Crystal record: Si2ZrTi3N6 (Cm)

Si2ZrTi3N6 was built from Hf2ZrTi3N6 (Cm; itself made from HfN by substitution) by replacing Hf by Si.

Method
The geometry is from r2SCAN (VASP, 520 eV cutoff) under symmetry constraints. Values from the machine-learned potential MACE-MPA-0 follow a separate relaxation.

Computing times, on virtual CPUs of a shared AMD EPYC server
Method | k-points | One run
r2SCAN (VASP) | 7×7×5 | 3.7 min on 4 CPUs
LAK (VASP) | 7×7×5 | 7.3 min on 2 CPUs
MACE-MPA-0 | n/a | under 1 s on 1 CPU
One run is the wall time to compute the 12-atom cell from scratch, at fixed geometry with those k-points, plus any analysis of its bands, orbitals and charges, which differs between methods.

A machine-learned potential finds that this structure, once disturbed, distorts and gains at least 27 meV per atom. The density of states is a broadened average over interpolated bands, and can be 20% or more from the value at the Fermi level itself.

Structure
The crystal is monoclinic (Cm). Its primitive cell in extended XYZ format, in Å:
12
Lattice="4.5845 -2.1204 -0.044 4.5845 2.1204 -0.044 -1.8871 0 5.8305" pbc="T T T"
N 3.581 0 2.587
N 7.479 0 0.805
N 4.451 0 0.085
N -0.18 0 5.108
N 6.48 0 4.098
N 1.003 0 1.641
Ti -0.938 0 2.948
Ti 5.511 0 1.99
Ti 4.5 0 4.671
Zr 1.764 0 3.811
Si 0.004 0 0.069
Si 2.753 0 0.899

Properties
Formation energy (eV/atom): r2SCAN gives −1.260, MACE-MPA-0 gives −1.100
Volume per atom (Å³): r2SCAN gives 9.42, MACE-MPA-0 gives 9.74
Density of states within 0.4 eV of E_F (states/eV per atom): r2SCAN gives 0.33

It has no band gap in r2SCAN, and the states at the Fermi level are mainly Ti d.

Stability
At 0 K, MACE-MPA-0 finds it unstable, with imaginary vibration at the zone centre (down to 362i cm⁻¹).